Relaxed structures: Ag2PbAsI

Biaxial strain was applied to Ag2PbAsI in the (0001) plane. Positive strain is tensile. Indices refer to the conventional cell of the ordered crystal (P3m1). The atoms and the rest of the lattice relaxed, so that the only stress is the imposed one.

Ag2PbAsI (P3m1), -1.5% biaxial strain in the (0001) plane, relaxed in PBEsol (VASP):
{"group": "P3m1", "cell": {"a": 4.352, "c": 8.044}, "sites": [["Ag", "1a", 0, 0, 0.5663], ["Ag", "1b", "1/3", "2/3", 0.3571], ["As", "1a", 0, 0, 0.25], ["I", "1b", "1/3", "2/3", 0.7544], ["Pb", "1c", "2/3", "1/3", 0.0722]]}

Ag2PbAsI (P3m1), -0.75% biaxial strain in the (0001) plane, relaxed in PBEsol (VASP):
{"group": "P3m1", "cell": {"a": 4.385, "c": 7.974}, "sites": [["Ag", "1a", 0, 0, 0.5682], ["Ag", "1b", "1/3", "2/3", 0.3539], ["As", "1a", 0, 0, 0.2501], ["I", "1b", "1/3", "2/3", 0.7551], ["Pb", "1c", "2/3", "1/3", 0.0727]]}

Ag2PbAsI (P3m1), +0.75% biaxial strain in the (0001) plane, relaxed in PBEsol (VASP):
{"group": "P3m1", "cell": {"a": 4.451, "c": 7.842}, "sites": [["Ag", "1a", 0, 0, 0.5724], ["Ag", "1b", "1/3", "2/3", 0.3474], ["As", "1a", 0, 0, 0.2503], ["I", "1b", "1/3", "2/3", 0.756], ["Pb", "1c", "2/3", "1/3", 0.0739]]}

Ag2PbAsI (P3m1), +1.5% biaxial strain in the (0001) plane, relaxed in PBEsol (VASP):
{"group": "P3m1", "cell": {"a": 4.484, "c": 7.78}, "sites": [["Ag", "1a", 0, 0, 0.5745], ["Ag", "1b", "1/3", "2/3", 0.3441], ["As", "1a", 0, 0, 0.2504], ["I", "1b", "1/3", "2/3", 0.7564], ["Pb", "1c", "2/3", "1/3", 0.0746]]}

Ag2PbAsI (P3m1), +1.5% biaxial strain in the (0001) plane, other dimensions held, relaxed in PBEsol (VASP):
{"group": "P3m1", "cell": {"a": 4.484, "c": 7.907}, "sites": [["Ag", "1a", 0, 0, 0.5723], ["Ag", "1b", "1/3", "2/3", 0.3442], ["As", "1a", 0, 0, 0.2524], ["I", "1b", "1/3", "2/3", 0.7542], ["Pb", "1c", "2/3", "1/3", 0.0769]]}
